Sr2CaPbS4 (P2/m)

The starting structure is a calculated one from the Alexandria database (agm004829693).

We optimised the atoms and lattice with plane-wave r2SCAN in our DFT code, keeping the symmetry. We then ran the hybrid HSE06 (our DFT code) on the result. For comparison we relaxed it with PBEsol (our DFT code).

Computing times, on virtual CPUs of a shared AMD EPYC server
Method | k-points | One run
r2SCAN (our DFT code) | 4×7×4 | 63 s on 1 CPU
PBEsol (our DFT code) | 4×7×4 | 44 s on 1 CPU
mBEEF (VASP) | 4×7×4 | not given
GLLB-SC (GPAW) | 4×7×4 | not given
HSE06 (our DFT code) | 2×4×2 | 42 s on 1 CPU
DD-r2SCANH (our DFT code) | 2×4×2 | 74 s on 1 CPU
RPA@r2SCAN (VASP) | n/a | not given
One run is the wall time to compute the 8-atom cell from scratch, at fixed geometry with those k-points, plus any analysis of its bands, orbitals and charges, which differs between methods. One run of DD-r2SCANH (our DFT code) leaves out the run for its permittivity. The RPA's time for a cell covers about twenty starts of its program, on the primitive cell and several k-meshes, which count as one run.

Spin-orbit coupling is left out of the properties listed below, though the crystal holds Pb. The formation energy's elemental references include the S8 molecule.

data_Sr2CaPbS4
_symmetry_space_group_name_H-M 'P2/m'
_symmetry_Int_Tables_number 10
_cell_length_a 7.266
_cell_length_b 4.205
_cell_length_c 7.311
_cell_angle_alpha 90
_cell_angle_beta 109.43
_cell_angle_gamma 90
loop_
_atom_site_label
_atom_site_fract_x
_atom_site_fract_y
_atom_site_fract_z
S1 0.7417 0 0.2405
S2 0.2533 0.5 0.2436
Ca1 0.5 0.5 0
Sr1 0 0 0
Sr2 0 0.5 0.5
Pb1 0.5 0 0.5

Sr has 6 S at 2.97 to 3.03 Å; Ca has 6 S at 2.92 Å; Pb has 6 S at 2.98 to 2.99 Å.

Property | r2SCAN | HSE06 | PBEsol
Band gap (eV) | 2.66 | 3.13 | 2.08
Formation energy (eV/atom) | −2.020 | n/a | −1.786
Volume per atom (Å³) | 26.33 | n/a | 25.43
Mean static permittivity | 17.0 | n/a | 16.7
Bulk modulus (GPa) | n/a | n/a | 57
Harmonic-mean electron mass (m_e) | 0.482 | n/a | 0.460

In r2SCAN the gap is indirect; the valence edge is mainly S p; the conduction edge is mainly Sr d and Ca d. GLLB-SC in the program GPAW disagrees on the band gap, giving 4.13 eV.

At 0 K, r2SCAN finds no imaginary vibration at the zone centre. The RPA's numerical error is about 5 meV per atom in a crystal with a clear gap and 15 in one without, or at times three times that, so it doesn't resolve smaller differences. In RPA@r2SCAN (VASP), at the r2SCAN geometry, this crystal's formation energy from the elements is −2.063 eV/atom.